Relaxed structures: TlPS3

Films of TlPS3 with (110) faces were cut to different thicknesses. Each has the bulk's composition, and bare surfaces. The in-plane lattice was held at the bulk's, and all atoms relaxed.

TlPS3 (Immm), relaxed in HSE06:
{"group": "Immm", "cell": {"a": 7.12, "b": 8.372, "c": 9.109}, "sites": [["P", "4i", 0, 0, 0.3387], ["S", "4h", 0, 0.1844, 0.5], ["S", "8m", 0.235, 0, 0.2237], ["Tl", "4g", 0, 0.2493, 0]]}

The (110) surface of TlPS3 (Immm), 5.1 Å film, relaxed in HSE06:
10
Lattice="7.1347 -0.1548 0 -1.1701 7.0398 0 0 0 15.6829" pbc="T T F"
S 3.037 0.708 6.593
S 5.697 3.778 6.593
S 6.825 0.114 6.791
Tl 2.169 4.147 6.753
P 1.51 0.646 7.841
P 5.54 5.299 7.841
Tl 4.881 1.797 8.93
S 0.226 5.831 8.892
S 1.354 2.167 9.09
S 4.013 5.236 9.09

The (110) surface of TlPS3 (Immm), 5.1 Å film, relaxed in PBEsol:
10
Lattice="6.8302 0.0007 0 -0.9728 6.7606 0 0 0 15.6829" pbc="T T F"
S 3.007 0.74 6.581
S 5.554 3.68 6.581
Tl 2.157 4.049 6.737
S 6.48 0.304 6.776
P 1.477 0.674 7.841
P 5.401 5.204 7.841
Tl 4.72 1.829 8.946
S 0.397 5.574 8.906
S 1.324 2.198 9.102
S 3.871 5.138 9.102

The (110) surface of TlPS3 (Immm), 5.1 Å film, relaxed in r2SCAN:
10
Lattice="7.0063 -0.0631 0 -1.0611 6.9258 0 0 0 15.6829" pbc="T T F"
S 3.028 0.725 6.59
S 5.66 3.763 6.59
Tl 2.164 4.132 6.732
S 6.678 0.222 6.78
P 1.5 0.666 7.841
P 5.5 5.283 7.841
S 0.322 5.727 8.903
Tl 4.836 1.817 8.951
S 1.34 2.187 9.093
S 3.972 5.225 9.093

The (110) surface of TlPS3 (Immm), 10.2 Å film, relaxed in HSE06:
20
Lattice="7.1347 -0.1548 0 -1.1701 7.0398 0 0 0 20.8014" pbc="T T F"
S 2.982 0.791 6.42
S 5.607 3.821 6.42
S 6.763 0.168 6.609
Tl 2.143 4.169 6.574
P 1.448 0.694 7.651
P 5.484 5.353 7.651
S 0.18 5.871 8.69
Tl 4.754 1.908 8.917
S 1.269 2.199 8.925
S 3.969 5.315 8.925
Tl 6.992 -0.031 11.884
S -0.528 3.756 11.877
S 2.172 6.873 11.877
S 3.261 3.201 12.112
P 3.162 1.338 13.151
P 5.091 3.564 13.151
S 4.983 1.709 14.192
Tl 1.297 4.902 14.228
S 1.629 1.241 14.382
S 4.968 5.096 14.382

The (110) surface of TlPS3 (Immm), 10.2 Å film, relaxed in PBEsol:
20
Lattice="6.8302 0.0007 0 -0.9728 6.7606 0 0 0 20.8014" pbc="T T F"
S 3.015 0.748 6.572
S 5.547 3.67 6.572
Tl 2.173 4.035 6.727
S 6.471 0.312 6.78
P 1.48 0.665 7.816
P 5.41 5.202 7.816
S 0.406 5.567 8.89
Tl 4.65 1.89 9.103
S 1.311 2.184 9.094
S 3.883 5.153 9.094
Tl 6.639 0.166 11.698
S -0.397 3.663 11.707
S 2.175 6.632 11.707
S 3.08 3.249 11.911
P 2.979 1.39 12.985
P 4.906 3.615 12.985
S 4.818 1.744 14.022
Tl 1.313 4.781 14.075
S 1.444 1.307 14.229
S 4.769 5.146 14.229

The (110) surface of TlPS3 (Immm), 10.2 Å film, relaxed in r2SCAN:
20
Lattice="7.0063 -0.0631 0 -1.0611 6.9258 0 0 0 20.8014" pbc="T T F"
S 3.015 0.754 6.503
S 5.628 3.771 6.503
Tl 2.161 4.134 6.641
S 6.653 0.243 6.698
P 1.483 0.674 7.738
P 5.489 5.299 7.738
S 0.316 5.733 8.8
Tl 4.737 1.902 9.04
S 1.306 2.185 9.011
S 3.969 5.259 9.011
Tl 6.823 0.095 11.762
S -0.476 3.728 11.79
S 2.188 6.802 11.79
S 3.178 3.254 12.002
P 3.072 1.387 13.064
P 5.011 3.625 13.064
S 4.907 1.755 14.103
Tl 1.332 4.853 14.161
S 1.539 1.307 14.299
S 4.871 5.153 14.299

The (110) surface of TlPS3 (Immm), 15.4 Å film, relaxed in HSE06:
30
Lattice="7.1347 -0.1548 0 -1.1701 7.0398 0 0 0 25.9199" pbc="T T F"
S 2.947 0.83 6.265
S 5.563 3.85 6.265
S 6.727 0.198 6.449
Tl 2.119 4.191 6.415
P 1.411 0.726 7.492
P 5.447 5.385 7.492
S 0.147 5.899 8.526
Tl 4.7 1.955 8.792
S 1.227 2.227 8.771
S 3.935 5.353 8.771
Tl 6.998 -0.036 11.657
S -0.591 3.845 11.695
S 2.074 6.922 11.695
S 3.189 3.263 11.945
P 3.106 1.392 12.96
P 5.029 3.612 12.96
S 4.947 1.741 13.975
S 1.592 1.313 14.225
S 4.892 5.122 14.225
Tl 1.138 5.04 14.263
S -0.226 2.932 17.149
Tl 3.436 3.049 17.128
S 3.031 6.691 17.149
S -0.316 6.3 17.394
P -0.41 4.433 18.428
P 1.519 6.659 18.428
Tl 6.017 0.813 19.505
S 1.409 4.806 19.471
S 2.573 1.154 19.655
S 5.189 4.174 19.655

The (110) surface of TlPS3 (Immm), 15.4 Å film, relaxed in PBEsol:
30
Lattice="6.8302 0.0007 0 -0.9728 6.7606 0 0 0 25.9199" pbc="T T F"
S 3.018 0.748 6.572
S 5.547 3.668 6.572
Tl 2.179 4.03 6.727
S 6.472 0.311 6.781
P 1.482 0.663 7.814
P 5.412 5.2 7.814
S 0.41 5.562 8.886
Tl 4.638 1.9 9.124
S 1.312 2.179 9.096
S 3.888 5.153 9.096
Tl 6.669 0.14 11.662
S -0.39 3.672 11.696
S 2.168 6.624 11.696
S 3.069 3.259 11.918
P 2.988 1.388 12.96
P 4.91 3.606 12.96
S 4.828 1.735 14.002
S 1.458 1.322 14.224
S 4.757 5.13 14.224
Tl 1.228 4.854 14.258
S -0.244 2.815 16.824
Tl 3.259 3.094 16.796
S 3.037 6.602 16.824
S -0.316 6.191 17.034
P -0.415 4.33 18.106
P 1.513 6.555 18.106
S 1.426 4.683 19.139
Tl 5.719 0.964 19.193
S 2.351 1.326 19.348
S 4.88 4.246 19.348

The (110) surface of TlPS3 (Immm), 15.4 Å film, relaxed in r2SCAN:
30
Lattice="7.0063 -0.0631 0 -1.0611 6.9258 0 0 0 25.9199" pbc="T T F"
S 3.001 0.771 6.421
S 5.61 3.783 6.421
S 6.638 0.256 6.614
Tl 2.149 4.145 6.556
P 1.467 0.688 7.653
P 5.473 5.312 7.653
S 0.302 5.745 8.714
S 1.287 2.196 8.93
S 3.955 5.276 8.93
Tl 4.706 1.93 8.983
Tl 6.841 0.08 11.635
S -0.493 3.761 11.698
S 2.152 6.814 11.698
S 3.147 3.28 11.929
P 3.061 1.402 12.96
P 4.994 3.633 12.96
S 4.907 1.756 13.991
S 1.541 1.337 14.222
S 4.841 5.147 14.222
Tl 1.213 4.955 14.285
Tl 3.348 3.106 16.937
S -0.239 2.903 16.99
S 3.038 6.686 16.99
S -0.315 6.28 17.206
P -0.419 4.411 18.267
P 1.52 6.649 18.267
S 1.417 4.779 19.305
Tl 5.906 0.89 19.364
S 2.445 1.253 19.499
S 5.054 4.264 19.499

The (110) surface of TlPS3 (Immm), 20.5 Å film, relaxed in HSE06:
40
Lattice="7.1347 -0.1548 0 -1.1701 7.0398 0 0 0 31.0384" pbc="T T F"
S 2.924 0.854 6.131
S 5.536 3.87 6.131
S 6.704 0.219 6.318
Tl 2.104 4.203 6.283
P 1.389 0.746 7.358
P 5.425 5.404 7.358
S 0.127 5.916 8.389
S 1.205 2.244 8.64
S 3.915 5.373 8.64
Tl 4.672 1.979 8.667
Tl 6.982 -0.023 11.497
S -0.625 3.885 11.548
S 2.03 6.95 11.548
S 3.153 3.295 11.798
P 3.071 1.422 12.81
P 4.994 3.643 12.81
S 4.919 1.765 13.816
S 1.562 1.349 14.083
S 4.852 5.147 14.083
Tl 1.075 5.095 14.162
Tl 3.451 3.036 16.876
S -0.325 2.984 16.955
S 2.964 6.782 16.955
S -0.393 6.366 17.223
P -0.468 4.488 18.228
P 1.456 6.709 18.228
S 1.374 4.836 19.24
Tl 5.849 0.959 19.542
S 2.497 1.181 19.491
S 5.152 4.246 19.491
S 0.612 2.758 22.398
S 3.322 5.887 22.398
Tl -0.145 6.152 22.371
S 4.399 2.215 22.649
P 4.307 0.346 23.68
P 6.236 2.572 23.68
S 6.127 0.718 24.72
Tl 2.422 3.928 24.755
S 2.773 0.237 24.907
S 6.125 4.107 24.907

The (110) surface of TlPS3 (Immm), 20.5 Å film, relaxed in PBEsol:
40
Lattice="6.8302 0.0007 0 -0.9728 6.7606 0 0 0 31.0384" pbc="T T F"
S 3.017 0.75 6.571
S 5.545 3.668 6.571
Tl 2.178 4.031 6.725
S 6.471 0.312 6.779
P 1.481 0.665 7.812
P 5.411 5.201 7.812
S 0.409 5.564 8.885
Tl 4.635 1.902 9.127
S 1.308 2.18 9.094
S 3.886 5.156 9.094
Tl 6.673 0.137 11.653
S -0.39 3.674 11.695
S 2.166 6.624 11.695
S 3.068 3.26 11.917
P 2.988 1.388 12.956
P 4.909 3.606 12.956
S 4.831 1.732 13.996
S 1.461 1.326 14.224
S 4.754 5.127 14.224
Tl 1.212 4.868 14.286
S -0.248 2.805 16.814
Tl 3.294 3.064 16.752
S 3.045 6.607 16.814
S -0.325 6.2 17.043
P -0.403 4.326 18.082
P 1.518 6.544 18.082
S 1.438 4.672 19.121
S 2.34 1.309 19.344
S 4.896 4.258 19.344
Tl 5.636 1.035 19.385
S 0.62 2.776 21.944
S 3.198 5.752 21.944
Tl -0.129 6.03 21.911
S 4.097 2.368 22.153
P 3.998 0.507 23.226
P 5.926 2.732 23.226
S 5.838 0.86 24.26
Tl 2.328 3.901 24.314
S 2.462 0.421 24.467
S 5.791 4.264 24.467

The (110) surface of TlPS3 (Immm), 20.5 Å film, relaxed in r2SCAN:
40
Lattice="7.0063 -0.0631 0 -1.0611 6.9258 0 0 0 31.0384" pbc="T T F"
S 2.992 0.78 6.338
S 5.599 3.79 6.338
S 6.629 0.264 6.53
Tl 2.141 4.152 6.473
P 1.458 0.696 7.569
P 5.464 5.32 7.569
S 0.293 5.753 8.63
S 1.277 2.204 8.846
S 3.946 5.284 8.846
Tl 4.695 1.939 8.901
Tl 6.835 0.085 11.548
S -0.506 3.777 11.614
S 2.135 6.825 11.614
S 3.133 3.293 11.847
P 3.047 1.414 12.875
P 4.98 3.645 12.875
S 4.897 1.764 13.903
S 1.53 1.352 14.142
S 4.825 5.156 14.142
Tl 1.181 4.983 14.233
Tl 3.367 3.09 16.805
S -0.277 2.918 16.896
S 3.018 6.721 16.896
S -0.349 6.309 17.136
P -0.432 4.428 18.164
P 1.501 6.659 18.164
S 1.415 4.781 19.191
S 2.413 1.248 19.424
S 5.054 4.296 19.424
Tl 5.78 0.999 19.491
Tl -0.147 6.134 22.137
S 0.602 2.789 22.192
S 3.271 5.869 22.192
S 4.255 2.32 22.409
P 4.151 0.451 23.469
P 6.091 2.69 23.469
S 5.987 0.82 24.508
Tl 2.407 3.921 24.565
S 2.617 0.367 24.701
S 5.955 4.22 24.701
